Relaxed structures: TlNbOBr4

Biaxial strain was applied to TlNbOBr4 in the (010) plane. Positive strain is tensile. The atoms and the rest of the lattice relaxed, so that the only stress is the imposed one.

TlNbOBr4 (C2), relaxed in r2SCAN+rVV10 (VASP):
{"group": "C2", "cell": {"a": 13.072, "b": 3.97, "c": 7.665, "beta": 107.65}, "sites": [["Br", "4c", 0.1421, 0.4873, 0.3361], ["Br", "4c", 0.1467, 0.4879, 0.8081], ["Nb", "2b", 0, 0.5515, 0.5], ["O", "2b", 0, 0.9975, 0.5], ["Tl", "2a", 0, 0.9975, 0]]}

TlNbOBr4 (C2), -0.8% biaxial strain in the (010) plane, relaxed in r2SCAN+rVV10 (VASP):
{"group": "C2", "cell": {"a": 12.964, "b": 3.981, "c": 7.604, "beta": 107.6}, "sites": [["Br", "4c", 0.1432, 0.487, 0.3353], ["Br", "4c", 0.1478, 0.4876, 0.8099], ["Nb", "2b", 0, 0.553, 0.5], ["O", "2b", 0, 0.9974, 0.5], ["Tl", "2a", 0, 0.9974, 0]]}

TlNbOBr4 (C2), -0.8% biaxial strain in the (010) plane, relaxed in rev-vdW-DF2 (VASP):
{"group": "C2", "cell": {"a": 13.001, "b": 3.975, "c": 7.632, "beta": 107.62}, "sites": [["Br", "4c", 0.1438, 0.4878, 0.336], ["Br", "4c", 0.1479, 0.4879, 0.81], ["Nb", "2b", 0, 0.549, 0.5], ["O", "2b", 0, 0.9994, 0.5], ["Tl", "2a", 0, 0.9971, 0]]}

TlNbOBr4 (C2), +0.8% biaxial strain in the (010) plane, relaxed in r2SCAN+rVV10 (VASP):
{"group": "C2", "cell": {"a": 13.173, "b": 3.958, "c": 7.726, "beta": 107.6}, "sites": [["Br", "4c", 0.141, 0.4876, 0.3368], ["Br", "4c", 0.1456, 0.4883, 0.806], ["Nb", "2b", 0, 0.5499, 0.5], ["O", "2b", 0, 0.9977, 0.5], ["Tl", "2a", 0, 0.9975, 0]]}

TlNbOBr4 (C2), +0.8% biaxial strain in the (010) plane, relaxed in rev-vdW-DF2 (VASP):
{"group": "C2", "cell": {"a": 13.211, "b": 3.953, "c": 7.755, "beta": 107.62}, "sites": [["Br", "4c", 0.1416, 0.4884, 0.3374], ["Br", "4c", 0.1457, 0.4887, 0.8061], ["Nb", "2b", 0, 0.5456, 0.5], ["O", "2b", 0, 0.9996, 0.5], ["Tl", "2a", 0, 0.9976, 0]]}

TlNbOBr4 (C2), +1.6% biaxial strain in the (010) plane, relaxed in r2SCAN+rVV10 (VASP):
{"group": "C2", "cell": {"a": 13.277, "b": 3.949, "c": 7.788, "beta": 107.6}, "sites": [["Br", "4c", 0.1399, 0.4878, 0.3375], ["Br", "4c", 0.1445, 0.4886, 0.8041], ["Nb", "2b", 0, 0.5486, 0.5], ["O", "2b", 0, 0.9979, 0.5], ["Tl", "2a", 0, 0.9976, 0]]}

TlNbOBr4 (C2), +1.6% biaxial strain in the (010) plane, relaxed in rev-vdW-DF2 (VASP):
{"group": "C2", "cell": {"a": 13.315, "b": 3.944, "c": 7.817, "beta": 107.62}, "sites": [["Br", "4c", 0.1404, 0.4886, 0.3381], ["Br", "4c", 0.1446, 0.4891, 0.8042], ["Nb", "2b", 0, 0.5442, 0.5], ["O", "2b", 0, 0.9996, 0.5], ["Tl", "2a", 0, 0.9977, 0]]}

TlNbOBr4 (C2), +1.6% biaxial strain in the (010) plane, other dimensions held, relaxed in r2SCAN+rVV10 (VASP):
{"group": "C2", "cell": {"a": 13.277, "b": 3.969, "c": 7.788, "beta": 107.6}, "sites": [["Br", "4c", 0.1398, 0.4874, 0.3376], ["Br", "4c", 0.1443, 0.4883, 0.804], ["Nb", "2b", 0, 0.5509, 0.5], ["O", "2b", 0, 0.9969, 0.5], ["Tl", "2a", 0, 0.9977, 0]]}

TlNbOBr4 (C2), +1.6% biaxial strain in the (010) plane, other dimensions held, relaxed in rev-vdW-DF2 (VASP):
{"group": "C2", "cell": {"a": 13.315, "b": 3.963, "c": 7.817, "beta": 107.62}, "sites": [["Br", "4c", 0.1403, 0.4882, 0.3381], ["Br", "4c", 0.1445, 0.4886, 0.804], ["Nb", "2b", 0, 0.5469, 0.5], ["O", "2b", 0, 0.999, 0.5], ["Tl", "2a", 0, 0.9974, 0]]}
